Relaxed structures: K3OBr

Films of K3OBr were cut with (100) or (101) faces. Each has the bulk's composition, and bare surfaces. Indices refer to the conventional cell of the ordered crystal (P4/mbm). The in-plane lattice was held at the bulk's, and all atoms relaxed.

K3OBr (P4/mbm), relaxed in HSE06:
{"group": "P4/mbm", "cell": {"a": 7.363, "c": 5.244}, "sites": [["Br", "2d", 0, 0.5, 0], ["K", "2a", 0, 0, 0], ["K", "4h", 0.225, 0.725, 0.5], ["O", "2b", 0, 0, 0.5]]}

K3OBr (P4/mbm), relaxed in PBEsol:
{"group": "P4/mbm", "cell": {"a": 7.271, "c": 5.204}, "sites": [["Br", "2d", 0, 0.5, 0], ["K", "2a", 0, 0, 0], ["K", "4h", 0.2177, 0.7177, 0.5], ["O", "2b", 0, 0, 0.5]]}

K3OBr (P4/mbm), relaxed in r2SCAN+D4:
{"group": "P4/mbm", "cell": {"a": 7.296, "c": 5.198}, "sites": [["Br", "2d", 0, 0.5, 0], ["K", "2a", 0, 0, 0], ["K", "4h", 0.2254, 0.7254, 0.5], ["O", "2b", 0, 0, 0.5]]}

The (100) surface of K3OBr (P4/mbm), 10.9 Å film, relaxed in HSE06:
15
Lattice="7.3653 0 0 0 5.2422 0 0 0 23.4384" pbc="T T F"
K 5.398 2.621 6.748
Br 3.88 0 8.025
K 0.316 0 8.103
O 7.315 2.621 8.163
K 2.21 2.621 9.479
K 5.854 2.621 10.288
Br 0 0 11.719
K 3.683 0 11.719
O 3.683 2.621 11.719
K 1.511 2.621 13.15
K 5.155 2.621 13.96
K 7.049 0 15.335
O 0.05 2.621 15.276
Br 3.486 0 15.413
K 1.967 2.621 16.69

The (100) surface of K3OBr (P4/mbm), 10.9 Å film, relaxed in PBEsol:
15
Lattice="7.2706 0 0 0 5.204 0 0 0 23.4384" pbc="T T F"
K 5.329 2.602 6.805
Br 3.892 0 8.146
K 0.32 0 8.176
O 7.238 2.602 8.206
K 2.222 2.602 9.488
K 5.799 2.602 10.318
Br 0 0 11.719
K 3.635 0 11.719
O 3.635 2.602 11.719
K 1.472 2.602 13.12
K 5.049 2.602 13.95
O 0.033 2.602 15.233
Br 3.379 0 15.292
K 6.95 0 15.262
K 1.942 2.602 16.633

The (100) surface of K3OBr (P4/mbm), 10.9 Å film, relaxed in r2SCAN:
15
Lattice="7.3212 0 0 0 5.2153 0 0 0 23.4384" pbc="T T F"
K 5.32 2.608 6.764
K 0.344 0 8.11
O 7.274 2.608 8.14
Br 3.903 0 8.173
K 2.175 2.608 9.527
K 5.8 2.608 10.256
Br 0 0 11.719
K 3.661 0 11.719
O 3.661 2.608 11.719
K 1.522 2.608 13.182
K 5.147 2.608 13.911
Br 3.419 0 15.266
K 6.977 0 15.328
O 0.048 2.608 15.299
K 2.001 2.608 16.675

The (100) surface of K3OBr (P4/mbm), 10.9 Å film, relaxed in r2SCAN+D4:
15
Lattice="7.297 0 0 0 5.1977 0 0 0 23.4384" pbc="T T F"
K 5.282 2.599 6.768
K 0.35 0 8.098
O 7.243 2.599 8.131
Br 3.886 0 8.202
K 2.149 2.599 9.548
K 5.772 2.599 10.246
Br 0 0 11.719
K 3.649 0 11.719
O 3.649 2.599 11.719
K 1.525 2.599 13.192
K 5.148 2.599 13.891
Br 3.411 0 15.236
K 6.947 0 15.34
O 0.054 2.599 15.308
K 2.015 2.599 16.67

The (101) surface of K3OBr (P4/mbm), 10.6 Å film, relaxed in HSE06:
25
Lattice="7.3653 0 0 0 9.0404 0 0 0 23.3075" pbc="T T F"
K 3.871 0.065 5.81
Br 3.727 6.219 7.326
O 3.571 1.538 7.528
K 0.118 6.208 7.719
K 1.443 2.553 8.263
K 5.092 3.274 8.415
O 7.344 4.459 9.408
K 3.774 8.919 9.447
Br 7.303 8.88 9.699
K 2.029 5.743 10.589
K 5.64 6.017 10.779
K 0 2.915 11.654
Br 3.683 2.915 11.654
O 3.683 7.435 11.654
K 1.726 8.854 12.529
K 5.336 0.087 12.718
Br 0.063 5.99 13.609
O 0.022 1.37 13.9
K 3.591 5.951 13.86
K 2.273 2.556 14.892
K 5.923 3.277 15.044
K 7.247 8.662 15.588
O 3.794 4.291 15.779
Br 3.638 8.651 15.982
K 3.494 5.765 17.497

The (101) surface of K3OBr (P4/mbm), 10.6 Å film, relaxed in PBEsol:
25
Lattice="7.2706 0 0 0 8.9411 0 0 0 23.3075" pbc="T T F"
K 3.861 0.061 5.881
Br 3.704 6.198 7.463
O 3.496 1.538 7.57
K 0.107 6.171 7.751
K 1.335 2.483 8.242
K 4.966 3.288 8.47
O 7.242 4.41 9.408
K 3.719 8.866 9.505
Br 7.195 8.79 9.757
K 2.019 5.669 10.565
K 5.582 5.978 10.771
K 0 2.883 11.654
Br 3.635 2.883 11.654
O 3.635 7.353 11.654
K 1.689 8.728 12.537
K 5.252 0.096 12.743
Br 0.076 5.917 13.551
K 3.551 5.841 13.803
O 0.029 1.356 13.899
K 2.304 2.478 14.837
K 5.936 3.283 15.065
K 7.164 8.536 15.557
O 3.775 4.227 15.738
Br 3.567 8.508 15.845
K 3.41 5.705 17.426

The (101) surface of K3OBr (P4/mbm), 10.6 Å film, relaxed in r2SCAN:
25
Lattice="7.3212 0 0 0 8.9888 0 0 0 23.3075" pbc="T T F"
K 3.898 8.984 5.827
O 3.546 1.506 7.515
Br 3.724 6.178 7.469
K 0.127 6.199 7.732
K 1.405 2.516 8.245
K 5.052 3.244 8.446
O 7.297 4.421 9.395
K 3.731 8.901 9.493
Br 7.266 8.835 9.759
K 1.988 5.729 10.59
K 5.573 5.97 10.726
K 0 2.898 11.654
Br 3.661 2.898 11.654
O 3.661 7.393 11.654
K 1.748 8.816 12.581
K 5.334 0.067 12.717
Br 0.056 5.95 13.549
K 3.59 5.884 13.814
O 0.024 1.375 13.912
K 2.27 2.552 14.862
K 5.916 3.28 15.063
K 7.194 8.587 15.576
O 3.775 4.29 15.792
Br 3.597 8.607 15.838
K 3.423 5.802 17.481

The (101) surface of K3OBr (P4/mbm), 10.6 Å film, relaxed in r2SCAN+D4:
25
Lattice="7.297 0 0 0 8.9589 0 0 0 23.3075" pbc="T T F"
K 3.886 8.93 5.834
O 3.539 1.491 7.514
Br 3.699 6.141 7.498
K 0.13 6.185 7.74
K 1.408 2.515 8.242
K 5.046 3.219 8.453
O 7.275 4.406 9.398
K 3.712 8.871 9.5
Br 7.241 8.816 9.765
K 1.979 5.707 10.596
K 5.552 5.945 10.725
K 0 2.889 11.654
Br 3.649 2.889 11.654
O 3.649 7.368 11.654
K 1.745 8.791 12.582
K 5.318 0.07 12.712
Br 0.056 5.921 13.542
K 3.585 5.865 13.808
O 0.023 1.371 13.91
K 2.251 2.558 14.855
K 5.889 3.263 15.066
K 7.167 8.551 15.568
O 3.758 4.287 15.794
Br 3.598 8.595 15.809
K 3.411 5.806 17.474
